Relaxed structures: BaCaLa

Films of BaCaLa with (100) faces were cut to different thicknesses. Each has the bulk's composition, and bare surfaces. Indices refer to the conventional cell of the ordered crystal (P4/nmm). The in-plane lattice was held at the bulk's, and all atoms relaxed.

BaCaLa (P4/nmm), relaxed in PBEsol:
{"group": "P4/nmm", "origin": 2, "cell": {"a": 3.89, "c": 17.231}, "sites": [["Ba", "2c", 0.25, 0.25, 0.9004], ["Ca", "2c", 0.25, 0.25, 0.2805], ["La", "2c", 0.25, 0.25, 0.565]]}

BaCaLa (P4/nmm), relaxed in r2SCAN+SOC:
{"group": "P4/nmm", "origin": 2, "cell": {"a": 4.03, "c": 17.703}, "sites": [["Ba", "2c", 0.25, 0.25, 0.8962], ["Ca", "2c", 0.25, 0.25, 0.285], ["La", "2c", 0.25, 0.25, 0.5636]]}

The (100) surface of BaCaLa (P4/nmm), 5.9 Å film, relaxed in r2SCAN:
9
Lattice="4.0284 0 0 0 17.71 0 0 0 16.9076" pbc="T T F"
La 2.014 8.02 6.314
Ba 2.014 2.218 6.488
Ca 2.014 12.045 6.569
Ca 0 5.574 8.454
La 0 9.465 8.454
Ba 0 15.734 8.454
Ca 2.014 12.045 10.339
Ba 2.014 2.218 10.42
La 2.014 8.02 10.594

The (100) surface of BaCaLa (P4/nmm), 5.9 Å film, relaxed in PBEsol:
9
Lattice="3.8897 0 0 0 17.2346 0 0 0 16.9076" pbc="T T F"
La 1.945 7.831 6.369
Ba 1.945 2.074 6.525
Ca 1.945 11.773 6.601
Ca 0 5.356 8.454
La 0 9.247 8.454
Ba 0 15.354 8.454
Ca 1.945 11.773 10.306
Ba 1.945 2.074 10.383
La 1.945 7.831 10.538

The (100) surface of BaCaLa (P4/nmm), 5.9 Å film, relaxed in r2SCAN+SOC:
9
Lattice="4.0303 0 0 0 17.7026 0 0 0 16.9076" pbc="T T F"
La 2.015 8.007 6.31
Ba 2.015 2.229 6.487
Ca 2.015 12.038 6.571
Ca 0 5.57 8.454
La 0 9.46 8.454
Ba 0 15.728 8.454
Ca 2.015 12.038 10.337
Ba 2.015 2.229 10.421
La 2.015 8.007 10.598

The (100) surface of BaCaLa (P4/nmm), 7.8 Å film, relaxed in r2SCAN:
12
Lattice="4.0284 0 0 0 17.71 0 0 0 18.8613" pbc="T T F"
Ba 2.014 1.468 6.203
La 2.014 8.383 6.592
Ca 2.014 12.364 6.603
Ca 0 5.088 7.89
Ba 0 15.65 8.661
La 0 10.218 8.894
La 2.014 7.492 9.968
Ba 2.014 2.06 10.2
Ca 2.014 12.622 10.971
Ca 0 5.346 12.258
La 0 9.327 12.269
Ba 0 16.242 12.659

The (100) surface of BaCaLa (P4/nmm), 7.8 Å film, relaxed in PBEsol:
12
Lattice="3.8897 0 0 0 17.2346 0 0 0 18.8613" pbc="T T F"
Ba 1.945 1.453 6.292
La 1.945 8.114 6.681
Ca 1.945 12.056 6.68
Ca 0 4.913 8.015
Ba 0 15.322 8.623
La 0 9.919 8.874
La 1.945 7.316 9.987
Ba 1.945 1.912 10.238
Ca 1.945 12.322 10.846
Ca 0 5.179 12.181
La 0 9.121 12.18
Ba 0 15.782 12.57

The (100) surface of BaCaLa (P4/nmm), 7.8 Å film, relaxed in r2SCAN+SOC:
12
Lattice="4.0303 0 0 0 17.7026 0 0 0 18.8613" pbc="T T F"
Ba 2.015 1.448 6.198
La 2.015 8.381 6.584
Ca 2.015 12.359 6.601
Ca 0 5.083 7.869
Ba 0 15.635 8.669
La 0 10.22 8.895
La 2.015 7.482 9.966
Ba 2.015 2.068 10.192
Ca 2.015 12.62 10.992
Ca 0 5.344 12.261
La 0 9.321 12.277
Ba 0 16.254 12.664

The (100) surface of BaCaLa (P4/nmm), 9.8 Å film, relaxed in r2SCAN:
15
Lattice="4.0284 0 0 0 17.71 0 0 0 20.8151" pbc="T T F"
Ba 2.014 2.085 6.248
Ca 2.014 12.149 6.392
La 2.014 7.995 6.693
Ba 0 15.816 8.114
Ca 0 5.073 8.396
La 0 10.023 8.713
Ba 2.014 1.705 10.408
La 2.014 7.62 10.408
Ca 2.014 12.857 10.408
La 0 10.023 12.103
Ca 0 5.073 12.419
Ba 0 15.816 12.701
La 2.014 7.995 14.122
Ca 2.014 12.149 14.423
Ba 2.014 2.085 14.567

The (100) surface of BaCaLa (P4/nmm), 9.8 Å film, relaxed in PBEsol:
15
Lattice="3.8897 0 0 0 17.2346 0 0 0 20.8151" pbc="T T F"
Ba 1.945 1.954 6.358
Ca 1.945 11.878 6.509
La 1.945 7.792 6.836
Ba 0 15.448 8.19
Ca 0 4.899 8.452
La 0 9.758 8.769
Ba 1.945 1.617 10.408
La 1.945 7.392 10.408
Ca 1.945 12.551 10.408
La 0 9.758 12.046
Ca 0 4.899 12.364
Ba 0 15.448 12.625
La 1.945 7.792 13.979
Ca 1.945 11.878 14.306
Ba 1.945 1.954 14.458

The (100) surface of BaCaLa (P4/nmm), 9.8 Å film, relaxed in r2SCAN+SOC:
15
Lattice="4.0303 0 0 0 17.7026 0 0 0 20.8151" pbc="T T F"
Ba 2.015 2.099 6.247
Ca 2.015 12.138 6.387
La 2.015 7.977 6.692
Ba 0 15.809 8.11
Ca 0 5.071 8.402
La 0 10.025 8.708
Ba 2.015 1.705 10.408
La 2.015 7.615 10.408
Ca 2.015 12.854 10.408
La 0 10.025 12.107
Ca 0 5.071 12.413
Ba 0 15.809 12.705
La 2.015 7.977 14.123
Ca 2.015 12.138 14.428
Ba 2.015 2.099 14.568
